Crystal record: GaAl3N2Sb2 (P-4m2)

This crystal was modelled from GaAl3P2Sb2 (P-4m2; itself made from AlP by substitution) by replacing P by N.

How was it computed?
We optimised the atoms and lattice with plane-wave r2SCAN in our DFT code, keeping the symmetry. For comparison we relaxed it with PBEsol (VASP) and the machine-learned potential PET-MAD-S 1.6.

Computing times, on virtual CPUs of a shared AMD EPYC server
Method | k-points | One run
r2SCAN (our DFT code) | 9×9×3 | 45 s on 1 CPU
r2SCAN (VASP) | 9×9×3 | not given
PBEsol (VASP) | 9×9×3 | not given
SCAN+rVV10 (VASP) | 9×9×3 | not given
HSE06 (our DFT code) | 9×9×3 | 93 s on 4 CPUs
PET-MAD-S 1.6 | n/a | under 1 s on 1 CPU
One run is the wall time to compute the 8-atom cell from scratch, at fixed geometry with those k-points, plus any analysis of its bands, orbitals and charges, which differs between methods.

An atom moved by 1.0 Å as the cell relaxed, so its bonds may not be those that it was built with. The cell's proportions changed by 62% as it relaxed. The density of states is a broadened average over interpolated bands, and can be 20% or more from the value at the Fermi level itself.

Where are the atoms?
data_GaAl3N2Sb2
_symmetry_space_group_name_H-M 'P-4m2'
_symmetry_Int_Tables_number 115
_cell_length_a 3.179
_cell_length_b 3.179
_cell_length_c 14.555
_cell_angle_alpha 90
_cell_angle_beta 90
_cell_angle_gamma 90
loop_
_atom_site_label
_atom_site_fract_x
_atom_site_fract_y
_atom_site_fract_z
Al1 0 0 0.3546
Al2 0.5 0.5 0.5
N1 0 0.5 0.4274
Ga1 0.5 0.5 0
Sb1 0.5 0 0.2043

What is known of its stability?
At 0 K, local-orbital PBEsol in the program CP2K finds it unstable, with imaginary vibration at the zone centre (down to 164i cm⁻¹).

What does the calculation predict?
Formation energy (eV/atom): r2SCAN gives −0.582, PBEsol gives −0.562, PET-MAD-S 1.6 gives −0.592
Volume per atom (Å³): r2SCAN gives 18.39, PBEsol gives 17.93, PET-MAD-S 1.6 gives 18.39
Bulk modulus (GPa): PBEsol gives 65
Density of states at E_F (states/eV per atom): r2SCAN gives 0.20, PBEsol gives 0.22

It has no band gap in r2SCAN, and the states at the Fermi level are mainly Ga p and Sb p. It has none in HSE06 either.